Crystal record: Co3Pd (P-3m1)

The starting structure is that of Co (P6_3/mmc), with 1/4 of the Co replaced by Pd in one ordered arrangement.

We optimised the atoms and lattice with plane-wave PBEsol in VASP, keeping the symmetry. For comparison we relaxed it with the machine-learned potential PET-OMat-S.

Computing times, on virtual CPUs of a shared server
Method | k-points | One run
PBEsol (VASP) | 13×13×1 | 4.5 min on 16 CPUs
PET-OMat-S | n/a | under 1 s on 1 CPU
One run is the wall time to compute the 16-atom cell from scratch, at fixed geometry with those k-points, plus any analysis of its bands, orbitals and charges, which differs between methods.

The spins were started parallel, and another order may lie lower. The k-mesh alone can make changes of about 3% in the density of states, so its trend here is hardly resolved.

The crystal is trigonal (P-3m1). Its primitive cell in POSCAR format:
Co3Pd
1.0
0 2.2171 1.2801
0 -2.2171 1.2801
32.6792 0 0
Co Pd
12 4
Direct
0.3333 0.6667 0.7075
0.6667 0.3333 0.7658
0.6667 0.3333 0.8978
0.3333 0.6667 0.1022
0.3333 0.6667 0.2342
0.6667 0.3333 0.2925
0.3333 0.6667 0.3522
0.6667 0.3333 0.4112
0.3333 0.6667 0.4704
0.6667 0.3333 0.5296
0.3333 0.6667 0.5888
0.6667 0.3333 0.6478
0.3333 0.6667 0.8319
0.3333 0.6667 0.9629
0.6667 0.3333 0.0371
0.6667 0.3333 0.1681

Property | PBEsol | PET-OMat-S
Formation energy (eV/atom) | 0.090 | 0.071
Spin moment per atom (μB) | 1.33 | n/a
Volume per atom (Å³) | 11.59 | 12.15
Bulk modulus (GPa) | n/a | 177

It has no band gap in PBEsol, and the states at the Fermi level are mainly Co d and Pd d. Local-orbital PBEsol in the program CP2K has no result, as it didn't converge within the allowed steps.

At 0 K, PET-OMat-S finds no imaginary vibration at the zone centre. In PBEsol it is unstable against its elements.